Relaxed structures: Ta2Nb3CN4

In Ta2Nb3CN4, every Nb atom was replaced by Ti or W. Each began in the structure of Ta2Nb3CN4, and the atoms and the lattice relaxed within its symmetry.

Ta2Nb3CN4 (P-6m2), relaxed in BEEF-vdW (VASP):
{"group": "P-6m2", "cell": {"a": 2.979, "c": 14.434}, "sites": [["C", "1a", 0, 0, 0], ["N", "2g", 0, 0, 0.202], ["N", "2g", 0, 0, 0.4004], ["Nb", "1d", "1/3", "2/3", 0.5], ["Nb", "2h", "1/3", "2/3", 0.3003], ["Ta", "2h", "1/3", "2/3", 0.0989]]}

Ta2Ti3CN4 (P-6m2), spin-polarized, relaxed in BEEF-vdW (VASP) (doubtful):
{"group": "P-6m2", "cell": {"a": 2.956, "c": 13.871}, "sites": [["C", "1a", 0, 0, 0], ["N", "2g", 0, 0, 0.2083], ["N", "2g", 0, 0, 0.4028], ["Ta", "2h", "1/3", "2/3", 0.1033], ["Ti", "1d", "1/3", "2/3", 0.5], ["Ti", "2h", "1/3", "2/3", 0.3066]]}

Ta2Ti3CN4 (P-6m2), spin-polarized, relaxed in r2SCAN (our DFT code) (doubtful):
{"group": "P-6m2", "cell": {"a": 2.937, "c": 13.879}, "sites": [["C", "1a", 0, 0, 0], ["N", "2g", 0, 0, 0.2065], ["N", "2g", 0, 0, 0.4021], ["Ta", "2h", "1/3", "2/3", 0.1028], ["Ti", "1d", "1/3", "2/3", 0.5], ["Ti", "2h", "1/3", "2/3", 0.3051]]}

Ta2W3CN4 (P-6m2), relaxed in BEEF-vdW (VASP):
{"group": "P-6m2", "cell": {"a": 2.93, "c": 14.476}, "sites": [["C", "1a", 0, 0, 0], ["N", "2g", 0, 0, 0.2081], ["N", "2g", 0, 0, 0.4003], ["Ta", "2h", "1/3", "2/3", 0.0995], ["W", "1d", "1/3", "2/3", 0.5], ["W", "2h", "1/3", "2/3", 0.3021]]}

Ta2W3CN4 (P-6m2), held on the lattice of Ta2Nb3CN4, relaxed in PBEsol (our DFT code):
{"group": "P-6m2", "cell": {"a": 2.95, "c": 14.276}, "sites": [["C", "1a", 0, 0, 0], ["N", "2g", 0, 0, 0.209], ["N", "2g", 0, 0, 0.4012], ["Ta", "2h", "1/3", "2/3", 0.1003], ["W", "1d", "1/3", "2/3", 0.5], ["W", "2h", "1/3", "2/3", 0.3031]]}

Ta2W3CN4 (P-6m2), held on the lattice of Ta2Nb3CN4, relaxed in BEEF-vdW (VASP):
{"group": "P-6m2", "cell": {"a": 2.979, "c": 14.435}, "sites": [["C", "1a", 0, 0, 0], ["N", "2g", 0, 0, 0.2091], ["N", "2g", 0, 0, 0.4012], ["Ta", "2h", "1/3", "2/3", 0.0996], ["W", "1d", "1/3", "2/3", 0.5], ["W", "2h", "1/3", "2/3", 0.3028]]}

Ta2W3CN4 (P-6m2), held on the lattice of Ta2Nb3CN4, relaxed in r2SCAN (our DFT code):
{"group": "P-6m2", "cell": {"a": 2.967, "c": 14.358}, "sites": [["C", "1a", 0, 0, 0], ["N", "2g", 0, 0, 0.2102], ["N", "2g", 0, 0, 0.4019], ["Ta", "2h", "1/3", "2/3", 0.0999], ["W", "1d", "1/3", "2/3", 0.5], ["W", "2h", "1/3", "2/3", 0.3033]]}
